Relaxed structures: Ta3B2

In Ta3B2, one Ta atom in 18 (6-fold site) was replaced by Ni, Zn or Ir. All runs used one cell of 30 atoms, in which the atoms and the lattice relaxed.

Ni substituting for Ta (6-fold site) in Ta3B2 (P4/mbm), 1 in 18, relaxed in r2SCAN:
{"group": "Amm2", "cell": {"a": 9.858, "b": 8.649, "c": 8.763}, "sites": [["B", "2b", 0.5, 0, 0.1103], ["B", "2b", 0.5, 0, 0.8945], ["B", "4c", 0.1662, 0, 0.1123], ["B", "4c", 0.1714, 0, 0.8993], ["B", "4e", 0.5, 0.1084, 0.5008], ["B", "8f", 0.1683, 0.1085, 0.4981], ["Ni", "2a", 0, 0, 0.634], ["Ta", "2a", 0, 0, 0.3216], ["Ta", "4c", 0.3329, 0, 0.3249], ["Ta", "4c", 0.3337, 0, 0.6788], ["Ta", "4d", 0, 0.1789, 0.0012], ["Ta", "4e", 0.5, 0.2498, 0.2518], ["Ta", "8f", 0.1623, 0.244, 0.7502], ["Ta", "8f", 0.3324, 0.1781, 0.002]]}

Ni substituting for Ta (6-fold site) in Ta3B2 (P4/mbm), 1 in 18, relaxed in PBEsol:
{"group": "Amm2", "cell": {"a": 9.798, "b": 8.615, "c": 8.723}, "sites": [["B", "2b", 0.5, 0, 0.1103], ["B", "2b", 0.5, 0, 0.8944], ["B", "4c", 0.1662, 0, 0.1124], ["B", "4c", 0.1709, 0, 0.899], ["B", "4e", 0.5, 0.1084, 0.5008], ["B", "8f", 0.1682, 0.1087, 0.4981], ["Ni", "2a", 0, 0, 0.6354], ["Ta", "2a", 0, 0, 0.3212], ["Ta", "4c", 0.3327, 0, 0.3245], ["Ta", "4c", 0.3334, 0, 0.6789], ["Ta", "4d", 0, 0.1791, 0.0013], ["Ta", "4e", 0.5, 0.2499, 0.2517], ["Ta", "8f", 0.1622, 0.2441, 0.7502], ["Ta", "8f", 0.3325, 0.1782, 0.002]]}

Ni substituting for Ta (6-fold site) in Ta3B2 (P4/mbm), 1 in 18, relaxed in r2SCAN+rVV10:
{"group": "Amm2", "cell": {"a": 9.834, "b": 8.635, "c": 8.743}, "sites": [["B", "2b", 0.5, 0, 0.1103], ["B", "2b", 0.5, 0, 0.8943], ["B", "4c", 0.1662, 0, 0.1124], ["B", "4c", 0.1711, 0, 0.8987], ["B", "4e", 0.5, 0.1085, 0.5008], ["B", "8f", 0.1683, 0.1086, 0.4982], ["Ni", "2a", 0, 0, 0.6359], ["Ta", "2a", 0, 0, 0.3219], ["Ta", "4c", 0.3329, 0, 0.3247], ["Ta", "4c", 0.3336, 0, 0.6788], ["Ta", "4d", 0, 0.179, 0.0012], ["Ta", "4e", 0.5, 0.2498, 0.2517], ["Ta", "8f", 0.1623, 0.2441, 0.7501], ["Ta", "8f", 0.3324, 0.1781, 0.0019]]}

Ni substituting for Ta (6-fold site) in Ta3B2 (P4/mbm), 1 in 18, relaxed in HSE06:
{"group": "Amm2", "cell": {"a": 9.88, "b": 8.637, "c": 8.739}, "sites": [["B", "2b", 0.5, 0, 0.1104], ["B", "2b", 0.5, 0, 0.894], ["B", "4c", 0.1663, 0, 0.1124], ["B", "4c", 0.1724, 0, 0.8986], ["B", "4e", 0.5, 0.1088, 0.5003], ["B", "8f", 0.1691, 0.109, 0.4977], ["Ni", "2a", 0, 0, 0.6391], ["Ta", "2a", 0, 0, 0.3247], ["Ta", "4c", 0.3332, 0, 0.325], ["Ta", "4c", 0.3342, 0, 0.6784], ["Ta", "4d", 0, 0.1778, 0.0009], ["Ta", "4e", 0.5, 0.2497, 0.2515], ["Ta", "8f", 0.1624, 0.2439, 0.7498], ["Ta", "8f", 0.3324, 0.1779, 0.0018]]}

Zn substituting for Ta (6-fold site) in Ta3B2 (P4/mbm), 1 in 18, relaxed in r2SCAN:
{"group": "Amm2", "cell": {"a": 9.884, "b": 8.628, "c": 8.828}, "sites": [["B", "2b", 0.5, 0, 0.11], ["B", "2b", 0.5, 0, 0.8956], ["B", "4c", 0.1673, 0, 0.1129], ["B", "4c", 0.1708, 0, 0.9023], ["B", "4e", 0.5, 0.108, 0.4999], ["B", "8f", 0.1711, 0.1083, 0.4931], ["Ta", "2a", 0, 0, 0.3174], ["Ta", "4c", 0.3338, 0, 0.3236], ["Ta", "4c", 0.334, 0, 0.6795], ["Ta", "4d", 0, 0.1804, 0.0043], ["Ta", "4e", 0.5, 0.2495, 0.7517], ["Ta", "8f", 0.1629, 0.2433, 0.7516], ["Ta", "8f", 0.333, 0.1779, 0.0028], ["Zn", "2a", 0, 0, 0.6387]]}

Zn substituting for Ta (6-fold site) in Ta3B2 (P4/mbm), 1 in 18, relaxed in PBEsol:
{"group": "Amm2", "cell": {"a": 9.824, "b": 8.595, "c": 8.784}, "sites": [["B", "2b", 0.5, 0, 0.1101], ["B", "2b", 0.5, 0, 0.8954], ["B", "4c", 0.1675, 0, 0.113], ["B", "4c", 0.1704, 0, 0.9022], ["B", "4e", 0.5, 0.108, 0.4998], ["B", "8f", 0.1711, 0.1085, 0.4932], ["Ta", "2a", 0, 0, 0.3177], ["Ta", "4c", 0.3337, 0, 0.3232], ["Ta", "4c", 0.3339, 0, 0.6794], ["Ta", "4d", 0, 0.1804, 0.0042], ["Ta", "4e", 0.5, 0.2495, 0.7516], ["Ta", "8f", 0.1628, 0.2434, 0.7515], ["Ta", "8f", 0.333, 0.178, 0.0027], ["Zn", "2a", 0, 0, 0.6403]]}

Zn substituting for Ta (6-fold site) in Ta3B2 (P4/mbm), 1 in 18, relaxed in r2SCAN+rVV10:
{"group": "Amm2", "cell": {"a": 9.86, "b": 8.614, "c": 8.808}, "sites": [["B", "2b", 0.5, 0, 0.1101], ["B", "2b", 0.5, 0, 0.8954], ["B", "4c", 0.1673, 0, 0.113], ["B", "4c", 0.1705, 0, 0.9019], ["B", "4e", 0.5, 0.1081, 0.4999], ["B", "8f", 0.171, 0.1083, 0.4933], ["Ta", "2a", 0, 0, 0.3175], ["Ta", "4c", 0.3338, 0, 0.3235], ["Ta", "4c", 0.334, 0, 0.6795], ["Ta", "4d", 0, 0.1804, 0.0042], ["Ta", "4e", 0.5, 0.2495, 0.7517], ["Ta", "8f", 0.1629, 0.2434, 0.7515], ["Ta", "8f", 0.3329, 0.1779, 0.0027], ["Zn", "2a", 0, 0, 0.6398]]}

Zn substituting for Ta (6-fold site) in Ta3B2 (P4/mbm), 1 in 18, relaxed in HSE06:
{"group": "Amm2", "cell": {"a": 9.895, "b": 8.626, "c": 8.81}, "sites": [["B", "2b", 0.5, 0, 0.1099], ["B", "2b", 0.5, 0, 0.8952], ["B", "4c", 0.167, 0, 0.1127], ["B", "4c", 0.1709, 0, 0.9012], ["B", "4e", 0.5, 0.1083, 0.4998], ["B", "8f", 0.1713, 0.1083, 0.4933], ["Ta", "2a", 0, 0, 0.3176], ["Ta", "4c", 0.3339, 0, 0.679], ["Ta", "4c", 0.334, 0, 0.3239], ["Ta", "4d", 0, 0.1799, 0.004], ["Ta", "4e", 0.5, 0.2495, 0.7515], ["Ta", "8f", 0.1634, 0.2442, 0.7515], ["Ta", "8f", 0.333, 0.1777, 0.0024], ["Zn", "2a", 0, 0, 0.6441]]}

Ir substituting for Ta (6-fold site) in Ta3B2 (P4/mbm), 1 in 18, relaxed in r2SCAN:
{"group": "Amm2", "cell": {"a": 9.836, "b": 8.729, "c": 8.719}, "sites": [["B", "2b", 0.5, 0, 0.1096], ["B", "2b", 0.5, 0, 0.8913], ["B", "4c", 0.1656, 0, 0.1121], ["B", "4c", 0.1682, 0, 0.895], ["B", "4e", 0.5, 0.1088, 0.5015], ["B", "8f", 0.169, 0.11, 0.4974], ["Ir", "2a", 0, 0, 0.6618], ["Ta", "2a", 0, 0, 0.3241], ["Ta", "4c", 0.3322, 0, 0.6775], ["Ta", "4c", 0.3332, 0, 0.3247], ["Ta", "4d", 0, 0.1768, 0.0006], ["Ta", "4e", 0.5, 0.2496, 0.2508], ["Ta", "8f", 0.1639, 0.2482, 0.7494], ["Ta", "8f", 0.3321, 0.1769, 0.0004]]}

Ir substituting for Ta (6-fold site) in Ta3B2 (P4/mbm), 1 in 18, relaxed in PBEsol:
{"group": "Amm2", "cell": {"a": 9.782, "b": 8.694, "c": 8.68}, "sites": [["B", "2b", 0.5, 0, 0.1097], ["B", "2b", 0.5, 0, 0.8914], ["B", "4c", 0.1656, 0, 0.1122], ["B", "4c", 0.1678, 0, 0.8944], ["B", "4e", 0.5, 0.1089, 0.5015], ["B", "8f", 0.1689, 0.1102, 0.4976], ["Ir", "2a", 0, 0, 0.6622], ["Ta", "2a", 0, 0, 0.3239], ["Ta", "4c", 0.3322, 0, 0.6776], ["Ta", "4c", 0.3333, 0, 0.3245], ["Ta", "4d", 0, 0.1769, 0.0007], ["Ta", "4e", 0.5, 0.2496, 0.2507], ["Ta", "8f", 0.1639, 0.2483, 0.7495], ["Ta", "8f", 0.3322, 0.177, 0.0004]]}

Ir substituting for Ta (6-fold site) in Ta3B2 (P4/mbm), 1 in 18, relaxed in r2SCAN+rVV10:
{"group": "Amm2", "cell": {"a": 9.813, "b": 8.713, "c": 8.701}, "sites": [["B", "2b", 0.5, 0, 0.1097], ["B", "2b", 0.5, 0, 0.8912], ["B", "4c", 0.1656, 0, 0.1122], ["B", "4c", 0.168, 0, 0.8945], ["B", "4e", 0.5, 0.109, 0.5015], ["B", "8f", 0.169, 0.1101, 0.4975], ["Ir", "2a", 0, 0, 0.6628], ["Ta", "2a", 0, 0, 0.3242], ["Ta", "4c", 0.3322, 0, 0.6775], ["Ta", "4c", 0.3332, 0, 0.3246], ["Ta", "4d", 0, 0.1769, 0.0006], ["Ta", "4e", 0.5, 0.2496, 0.2507], ["Ta", "8f", 0.1639, 0.2483, 0.7494], ["Ta", "8f", 0.3321, 0.1769, 0.0003]]}

Ir substituting for Ta (6-fold site) in Ta3B2 (P4/mbm), 1 in 18, relaxed in HSE06:
{"group": "Amm2", "cell": {"a": 9.839, "b": 8.715, "c": 8.707}, "sites": [["B", "2b", 0.5, 0, 0.1098], ["B", "2b", 0.5, 0, 0.8908], ["B", "4c", 0.1654, 0, 0.1123], ["B", "4c", 0.1682, 0, 0.8944], ["B", "4e", 0.5, 0.1091, 0.5016], ["B", "8f", 0.1689, 0.11, 0.4976], ["Ir", "2a", 0, 0, 0.6627], ["Ta", "2a", 0, 0, 0.3245], ["Ta", "4c", 0.3323, 0, 0.6773], ["Ta", "4c", 0.3331, 0, 0.3251], ["Ta", "4d", 0, 0.1766, 0.0006], ["Ta", "4e", 0.5, 0.2495, 0.2508], ["Ta", "8f", 0.164, 0.2484, 0.7493], ["Ta", "8f", 0.3319, 0.1767, 0.0002]]}

Ir substituting for Ta (6-fold site) in Ta3B2 (P4/mbm), 1 in 18, relaxed in HISS:
{"group": "Amm2", "cell": {"a": 9.82, "b": 8.689, "c": 8.682}, "sites": [["B", "2b", 0.5, 0, 0.1099], ["B", "2b", 0.5, 0, 0.8904], ["B", "4c", 0.1653, 0, 0.1121], ["B", "4c", 0.1681, 0, 0.8938], ["B", "4e", 0.5, 0.1093, 0.5016], ["B", "8f", 0.1688, 0.11, 0.4977], ["Ir", "2a", 0, 0, 0.6643], ["Ta", "2a", 0, 0, 0.3248], ["Ta", "4c", 0.3324, 0, 0.6771], ["Ta", "4c", 0.333, 0, 0.3251], ["Ta", "4d", 0, 0.1766, 0.0006], ["Ta", "4e", 0.5, 0.2494, 0.2508], ["Ta", "8f", 0.164, 0.2486, 0.7492], ["Ta", "8f", 0.3317, 0.1766, 0.0001]]}
